Tetragonal NiCu2Si from first principles

The starting structure is a calculated one from the Alexandria database (agm003177939).

r2SCAN: meta-GGA DFT (our DFT code), gave the structure
HSE06: hybrid DFT (our DFT code), relaxed for itself
PBEsol: plane-wave DFT (our DFT code), relaxed for itself
MACE-MPA-0: machine-learned potential, relaxed for itself

Computing times, on virtual CPUs of a shared AMD EPYC server
Method | k-points | One run
r2SCAN (our DFT code) | 11×11×11 | 39 s on 1 CPU
r2SCAN (VASP) | 11×11×11 | not given
PBEsol (our DFT code) | 11×11×11 | 22 s on 1 CPU
r2SCAN+rVV10 (our DFT code) | 11×11×11 | 16 s on 1 CPU
HSE06 (our DFT code) | 9×9×9 | 22 s on 4 CPUs
MACE-MPA-0 | n/a | under 1 s on 1 CPU
PBEsol+DMFT (w2dynamics) | 18×18×18 | not given
One run is the wall time to compute the 4-atom cell from scratch, at fixed geometry with those k-points, plus any analysis of its bands, orbitals and charges, which differs between methods. DMFT's k-points and times are for primitive cells, which can have fewer atoms, and one run covers its bands and all the iterations of its loop.

The properties listed below are for a state with no moment on Ni. The Fermi velocity is from interpolated bands, which at times puts it 10 to 20% too low. HSE06 tends to make a metal's bands too wide and its moments too large, so a GGA is often nearer to measurement. The density of states is a broadened average over interpolated bands, and can be 20% or more from the value at the Fermi level itself.

The crystal is tetragonal (I4/mmm). Its primitive cell in POSCAR format:
NiCu2Si
1.0
-3.4391 0 0
0 3.4391 0
1.7196 -1.7196 -3.763
Si Ni Cu
1 1 2
Direct
0.5 0.5 0
0 0 0
0.75 0.25 0.5
0.25 0.75 0.5

Property | r2SCAN | HSE06 | PBEsol | MACE-MPA-0
Formation energy (eV/atom) | −0.171 | −0.174 | −0.240 | −0.179
Volume per atom (Å³) | 11.13 | 11.36 | 11.06 | 11.42
Bulk modulus (GPa) | n/a | n/a | 192 | 166
Density of states at E_F (states/eV per atom) | 0.35 | 0.26 | 0.36 | n/a
Shear modulus (GPa) | n/a | n/a | 56 | 40
Highest phonon at Γ (cm⁻¹) | n/a | 270 | 287 | 266
Mean Fermi velocity (10⁵ m/s) | 6.7 | 9.1 | 6.4 | n/a

It has no band gap in r2SCAN. It has none in HSE06 either. BLYP in the program VASP disagrees on the formation energy, giving −0.012 eV/atom. Dynamical mean-field theory (PBEsol+DMFT in w2dynamics; U = 8.5 eV and J = 0.93 eV on Ni d) describes the paramagnet at 600 K. Such results depend on U and J. The paramagnet is a Fermi liquid. It has a mass enhancement of 1.1 and no large unscreened d moment.

At 0 K, PBEsol finds no imaginary vibration at the zone centre, though HSE06 finds almost no stiffness against one strain.